Relaxed structures: La2Rh4AgSb3

One point defect at a time was put into La2Rh4AgSb3: La-on-Rh antisite (site 2 of 3); La vacancy. The perfect cell has 30 atoms. Its lattice was held, and the atoms relaxed.

A neutral La-on-Rh antisite (site 2 of 3) in La2Rh4AgSb3 (P-4m2), 30-atom cell, relaxed in r2SCAN:
{"group": "C222", "cell": {"a": 6.211, "b": 18.632, "c": 11.018}, "sites": [["Ag", "2c", 0, 0.5, 0.5], ["Ag", "4h", 0, 0.1784, 0.5], ["La", "2b", 0, 0.5, 0], ["La", "4k", 0.25, 0.25, 0.7537], ["La", "8l", 0.2346, 0.4084, 0.2733], ["Rh", "2a", 0, 0, 0], ["Rh", "4g", 0, 0.1583, 0], ["Rh", "4g", 0, 0.3444, 0], ["Rh", "4k", 0.25, 0.25, 0.3398], ["Rh", "8l", 0.2452, 0.0874, 0.6162], ["Sb", "2d", 0, 0, 0.5], ["Sb", "4h", 0, 0.3252, 0.5], ["Sb", "4k", 0.25, 0.25, 0.1105], ["Sb", "8l", 0.2127, 0.0873, 0.8414]]}

A neutral La-on-Rh antisite (site 2 of 3) in La2Rh4AgSb3 (P-4m2), 30-atom cell, relaxed in PBEsol:
{"group": "C222", "cell": {"a": 6.138, "b": 18.415, "c": 10.99}, "sites": [["Ag", "2c", 0, 0.5, 0.5], ["Ag", "4h", 0, 0.1782, 0.5], ["La", "2b", 0, 0.5, 0], ["La", "4k", 0.25, 0.25, 0.7535], ["La", "8l", 0.2335, 0.4086, 0.2736], ["Rh", "2a", 0, 0, 0], ["Rh", "4g", 0, 0.1578, 0], ["Rh", "4g", 0, 0.3459, 0], ["Rh", "4k", 0.25, 0.25, 0.3391], ["Rh", "8l", 0.2459, 0.0875, 0.6173], ["Sb", "2d", 0, 0, 0.5], ["Sb", "4h", 0, 0.3247, 0.5], ["Sb", "4k", 0.25, 0.25, 0.1101], ["Sb", "8l", 0.2122, 0.0871, 0.8413]]}

A neutral La vacancy in La2Rh4AgSb3 (P-4m2), 30-atom cell, relaxed in r2SCAN:
29
Lattice="4.3916 4.3916 0 -8.7831 4.3916 0 0 0 11.0182" pbc="T T T"
Rh -2.232 2.174 0.006
Rh -4.392 4.392 0.008
Rh 0.032 4.426 0.002
Rh -6.551 6.609 0.006
Rh -4.423 8.748 0.002
Sb -6.627 4.416 1.439
Sb -2.156 4.367 1.439
Sb 2.196 4.392 1.513
La -4.401 2.223 2.895
La -4.382 6.56 2.895
Rh -6.503 4.275 3.97
Rh -2.28 4.509 3.97
Rh 2.196 4.392 4.055
Sb 0.029 0.041 5.436
Ag 2.083 2.134 5.399
Ag -2.083 2.258 5.399
Sb -0.029 4.351 5.436
Sb -4.392 4.392 5.566
Ag -2.196 6.587 5.65
Rh -4.257 2.157 7.004
Rh -4.526 6.626 7.004
Rh 0 2.196 7.122
La 2.196 4.392 8.07
La -6.626 4.417 8.162
La -2.157 4.366 8.162
Sb -4.401 2.208 9.55
Sb -4.382 6.575 9.55
Sb 0 2.196 9.652
Rh -2.196 6.587 11.001

A neutral La vacancy in La2Rh4AgSb3 (P-4m2), 30-atom cell, relaxed in PBEsol:
29
Lattice="4.3406 4.3406 0 -8.6811 4.3406 0 0 0 10.9898" pbc="T T T"
Rh -2.206 2.146 0
Rh -4.341 4.341 0.011
Rh -6.475 6.536 0
Sb -2.126 4.309 1.439
Sb -6.555 4.372 1.439
Sb 2.17 4.341 1.519
La -4.352 2.199 2.892
La -4.329 6.482 2.892
Rh -6.418 4.206 3.954
Rh 2.17 4.341 4.045
Rh -2.264 4.475 3.954
Sb 0.037 0.044 5.417
Ag 2.065 2.1 5.383
Ag -2.065 2.241 5.383
Sb -0.037 4.297 5.417
Sb -4.341 4.341 5.566
Ag -2.17 6.511 5.657
Rh -4.196 2.122 6.993
Rh -4.485 6.559 6.993
Rh 0 2.17 7.096
La 2.17 4.341 8.036
La -2.134 4.316 8.144
La -6.547 4.366 8.144
Sb -4.354 2.185 9.521
Sb -4.327 6.497 9.521
Sb 0 2.17 9.614
Rh 4.305 4.306 10.986
Rh 0.035 4.375 10.986
Rh -2.17 6.511 10.981
